Relaxed structures: TaAl

Films of TaAl with (110) faces were cut to different thicknesses. Each has the bulk's composition, and bare surfaces. Indices refer to the conventional cell of the ordered crystal (P4/mmm). On the cubic axes of the simpler crystal in which Al and Ta aren't told apart, (110) is of the type {100}. The in-plane lattice was held at the bulk's, and all atoms relaxed.

The (110) surface of TaAl (P4/mmm), 6.0 Å film, relaxed in PBEsol (GPAW):
6
Lattice="4.1605 0 0 0 3.9723 0 0 0 16.9682" pbc="T T F"
Al 0 1.986 6.475
Ta 2.08 0 6.582
Al 0 0 8.484
Ta 2.08 1.986 8.484
Ta 2.08 0 10.386
Al 0 1.986 10.493

The (110) surface of TaAl (P4/mmm), 7.9 Å film, relaxed in PBEsol (GPAW):
8
Lattice="4.1605 0 0 0 3.9723 0 0 0 18.9523" pbc="T T F"
Al 0 1.986 6.468
Ta 2.08 0 6.59
Al 0 0 8.464
Ta 2.08 1.986 8.476
Ta 2.08 0 10.476
Al 0 1.986 10.488
Ta 2.08 1.986 12.362
Al 0 0 12.485

The (110) surface of TaAl (P4/mmm), 9.9 Å film, relaxed in PBEsol (GPAW):
10
Lattice="4.1605 0 0 0 3.9723 0 0 0 20.9364" pbc="T T F"
Al 0 1.986 6.477
Ta 2.08 0 6.59
Al 0 0 8.464
Ta 2.08 1.986 8.485
Ta 2.08 0 10.468
Al 0 1.986 10.468
Al 0 0 12.472
Ta 2.08 1.986 12.452
Ta 2.08 0 14.346
Al 0 1.986 14.46

The (110) surface of TaAl (P4/mmm), 11.9 Å film, relaxed in PBEsol (GPAW):
12
Lattice="4.1605 0 0 0 3.9723 0 0 0 22.9205" pbc="T T F"
Al 0 1.986 6.474
Ta 2.08 0 6.587
Al 0 0 8.461
Ta 2.08 1.986 8.474
Ta 2.08 0 10.479
Al 0 1.986 10.461
Ta 2.08 1.986 12.441
Al 0 0 12.46
Ta 2.08 0 14.447
Al 0 1.986 14.459
Ta 2.08 1.986 16.333
Al 0 0 16.447
